Computed properties of W4S6SeTe (P3m1)

The starting structure is that of WS2 (P6_3/mmc), with 1/8 of the S replaced by Se and 1/8 of the S replaced by Te in one ordered arrangement.

Method
rev-vdW-DF2: plane-wave DFT (VASP), gave the structure
HSEsol: hybrid DFT (VASP), at the rev-vdW-DF2 geometry

Computing times, on virtual CPUs of a shared AMD EPYC server
Method | k-points | One run
rev-vdW-DF2 (VASP) | 11×11×1 | 1.8 min on 2 CPUs
r2SCAN+rVV10 (VASP) | 11×11×1 | 19 min on 1 CPU
HSEsol (VASP) | 6×6×1 | 6.5 min on 8 CPUs
One run is the wall time to compute the 12-atom cell from scratch, at fixed geometry with those k-points, plus any analysis of its bands, orbitals and charges, which differs between methods.

Spin-orbit coupling is left out of the properties listed below, though the crystal holds Te and W. The formation energy's elemental references include the S8 molecule.

Structure
Trigonal, P3m1 (No. 156), with a = 3.229 Å, c = 25.414 Å
S 1a (0, 0, 0.3138), 1b (1/3, 2/3, 0.1947), 1a (0, 0, 0.8070), 1b (1/3, 2/3, 0.5648), 1a (0, 0, 0.9296), 1b (1/3, 2/3, 0.6874)
Se 1a (0, 0, 0.4425)
Te 1b (1/3, 2/3, 0.0568)
W 1a (0, 0, 0.1344), 1b (1/3, 2/3, 0.3747), 1a (0, 0, 0.6261), 1b (1/3, 2/3, 0.8683)

Properties
Property | rev-vdW-DF2 | HSEsol
Band gap (eV) | 0.08 | 0.47
Formation energy (eV/atom) | −0.765 | n/a
Volume per atom (Å³) | 19.12 | n/a

The tight-binding model GFN1-xTB disagrees on the volume per atom, giving 17.46 Å³.